Cubic Ti6MoFe from first principles

Ti6MoFe was modelled from V6MoFe (Pm-3) by replacing V by Ti.

Method
Our DFT code relaxed the cell in r2SCAN, with our DFT code's soft PAW datasets, plane waves to 500 eV, Gaussian smearing of 0.1 eV. A copy was also relaxed with the hybrid HSE06 (our DFT code), PBEsol (our DFT code) and the machine-learned potential MACE-MPA-0.

Computing times, on virtual CPUs of a shared AMD EPYC server
Method | k-points | One run
r2SCAN (our DFT code) | 8×8×8 | 55 s on 1 CPU
r2SCAN (VASP) | 8×8×8 | not given
PBEsol (our DFT code) | 8×8×8 | 40 s on 1 CPU
v2-sregTM (VASP) | 8×8×8 | not given
LAK (VASP) | 8×8×8 | not given
HSE06 (our DFT code) | 8×8×8 | 79 s on 8 CPUs
MACE-MPA-0 | n/a | under 1 s on 1 CPU
One run is the wall time to compute the 8-atom cell from scratch, at fixed geometry with those k-points, plus any analysis of its bands, orbitals and charges, which differs between methods.

A machine-learned potential finds that this structure, once disturbed, distorts and gains at least 11 meV per atom. The properties listed below are for a state with no moment on Fe. HSE06 tends to make a metal's bands too wide and its moments too large, so a GGA is often nearer to measurement. The density of states is a broadened average over interpolated bands, and can be 20% or more from the value at the Fermi level itself.

Properties
Property | r2SCAN | HSE06 | PBEsol | MACE-MPA-0
Formation energy (eV/atom) | 0.136 | 0.350 | 0.016 | −0.016
Volume per atom (Å³) | 15.53 | 15.33 | 15.09 | 15.41
Density of states within 0.4 eV of E_F (states/eV per atom) | 1.64 | 1.33 | 1.64 | n/a

It has no band gap in r2SCAN, and the states at the Fermi level are mainly Ti d. It has none in HSE06 either.

Stability
At 0 K, MACE-MPA-0 finds almost no stiffness against one strain. In r2SCAN it is unstable against its elements.

Structure
The crystal is cubic (Pm-3). Its primitive cell in extended XYZ format, in Å:
8
Lattice="4.9896 0 0 0 4.9896 0 0 0 4.9896" pbc="T T T"
Ti 1.294 0 2.495
Ti 3.696 0 2.495
Ti 2.495 1.294 0
Ti 2.495 3.696 0
Ti 0 2.495 1.294
Ti 0 2.495 3.696
Fe 2.495 2.495 2.495
Mo 0 0 0